Relaxed structures: Ge3Si3N8

One point defect at a time was put into Ge3Si3N8: N vacancy (next to 2 Ge and 1 Si); Si vacancy. The perfect cell has 28 atoms. Its lattice was held, and the atoms relaxed.

A neutral N vacancy (next to 2 Ge and 1 Si) in Ge3Si3N8 (R3), 28-atom cell, spin-polarized, relaxed in PBEsol (GPAW):
27
Lattice="0 -5.4323 -3.8519 4.7045 -2.7162 3.8519 -4.7045 -2.7162 3.8519" pbc="T T T"
N -0.013 -5.459 -1.288
N -2.31 -4.422 0.104
N 0.289 -8.012 0.219
N 2.049 -3.917 0.185
N -2.323 -7.155 0.953
N 2.667 -6.452 0.994
N -0.402 -2.553 1.051
Si -0.586 -7.117 1.406
Si -1.182 -4.098 1.395
Si 1.738 -5.056 1.482
N -0.017 -5.432 1.583
N -4.444 -5.234 2.109
N 2.393 -1.642 2.086
Ge 2.892 -7.827 2.263
Ge -3.517 -6.805 2.401
Ge 0.585 -1.758 2.442
N -0.254 -8.039 2.897
N -2.073 -3.868 2.909
N 2.373 -4.406 3.001
Si -3.017 -2.47 3.349
Si -1.175 -9.475 3.355
Si 4.076 -4.41 3.367
Ge 0.589 -7.142 4.325
Ge -1.738 -5.053 4.326
N 0.037 -5.409 4.471
Ge 1.346 -4.073 4.598
N -0.052 -5.437 7.397
